Crystal record: Cr3GaC (Cmcm)

The starting structure is a calculated one from the Alexandria database (agm003715293).

Method
We optimised the atoms and lattice with plane-wave PBEsol in our DFT code, keeping the symmetry. For comparison we relaxed it with the machine-learned potential MACE-MPA-0.

Computing times, on virtual CPUs of a shared Intel Xeon server
Method | k-points | One run
PBEsol (our DFT code) | 11×11×4 | 83 s on 4 CPUs
MACE-MPA-0 | n/a | under 1 s on 1 CPU
PBEsol+DMFT (w2dynamics) | 12×12×4 | not given
One run is the wall time to compute the 10-atom cell from scratch, at fixed geometry with those k-points, plus any analysis of its bands, orbitals and charges, which differs between methods. DMFT's k-points and times are for primitive cells, which can have fewer atoms, and one run covers its bands and all the iterations of its loop.

The formation energy's elemental references include diamond-cubic C. The spins were started parallel, and another order may lie lower.

Structure
The crystal is orthorhombic (Cmcm). Its primitive cell in JSON:
{"lattice_angstrom": [[1.4111, -4.9293, 0.0], [1.4111, 4.9293, 0.0], [0.0, 0.0, 7.8029]], "species": ["C", "C", "Cr", "Cr", "Cr", "Cr", "Cr", "Cr", "Ga", "Ga"], "fractional": [[0.0, 0.0, 0.0], [0.0, 0.0, 0.5], [0.9812, 0.0188, 0.25], [0.0188, 0.9812, 0.75], [0.6282, 0.3718, 0.0402], [0.3718, 0.6282, 0.9598], [0.3718, 0.6282, 0.5402], [0.6282, 0.3718, 0.4598], [0.2617, 0.7383, 0.25], [0.7383, 0.2617, 0.75]]}

Properties
Property | PBEsol | MACE-MPA-0
Formation energy (eV/atom) | −0.093 | −0.076
Spin moment per atom (μB) | 0.11 | n/a
Volume per atom (Å³) | 10.86 | 11.23
Bulk modulus (GPa) | 193 | 169

It has no band gap in PBEsol, and the states at the Fermi level are mainly Cr d. In VASP, PBEsol converged to another spin state. The hybrid HSE06 in our DFT code has no result, as its electronic state failed the program's own checks. The hybrid HSE12s in our DFT code has no result, as its electronic state failed the program's own checks. Dynamical mean-field theory (PBEsol+DMFT in w2dynamics; U = 4.5 eV and J = 0.7 eV on Cr d) describes the paramagnet at 600 K. Such results depend on U and J. The paramagnet is a Fermi liquid. It has a mass enhancement of 1.4 and no large unscreened d moment.

Stability
At 0 K, PBEsol finds no imaginary vibration at the zone centre.